TaVNb4N6 (P-62m)

This crystal was built from TaNb2N3 (P-62m; itself made from NbN by substitution) by replacing 50% of the Ta by V in an ordered pattern.

We optimised the atoms and lattice with plane-wave r2SCAN in VASP, keeping the symmetry. For comparison we relaxed it with the machine-learned potential PET-MAD-S 1.6.

Computing times, on virtual CPUs of a shared server
Method | k-points | One run
r2SCAN (VASP) | 7×7×5 | not given
r2SCAN (GPAW) | 7×7×5 | 5.6 min on 8 CPUs
SCAN (VASP) | 7×7×5 | not given
PET-MAD-S 1.6 | n/a | under 1 s on 1 CPU
One run is the wall time to compute the 12-atom cell from scratch, at fixed geometry with those k-points, plus any analysis of its bands, orbitals and charges, which differs between methods.

The density of states is a broadened average over interpolated bands, and can be 20% or more from the value at the Fermi level itself.

The crystal is hexagonal (P-62m). Its primitive cell in extended XYZ format, in Å:
12
Lattice="5.0601 0 0 -2.5301 4.3822 0 0 0 5.6814" pbc="T T T"
N 1.654 0 2.817
N 1.654 0 0.024
N 1.703 2.95 2.817
N 1.703 2.95 0.024
N -0.827 1.432 2.817
N -0.827 1.432 0.024
Nb 0 2.921 1.42
Nb 0 2.921 4.261
Nb 2.53 1.461 1.42
Nb 2.53 1.461 4.261
V 0 0 1.42
Ta 0 0 4.261

Method | Formation energy (eV/atom) | Volume per atom (Å³) | Bulk modulus (GPa) | Density of states within 0.4 eV of E_F (states/eV per atom)
r2SCAN | −1.353 | 10.50 | n/a | 0.10
PET-MAD-S 1.6 | −1.351 | 10.58 | 269 | n/a

It has no band gap in r2SCAN, and the states at the Fermi level are mainly Nb d and V d.

At 0 K, PET-MAD-S 1.6 finds no imaginary vibration in a supercell of 48 atoms.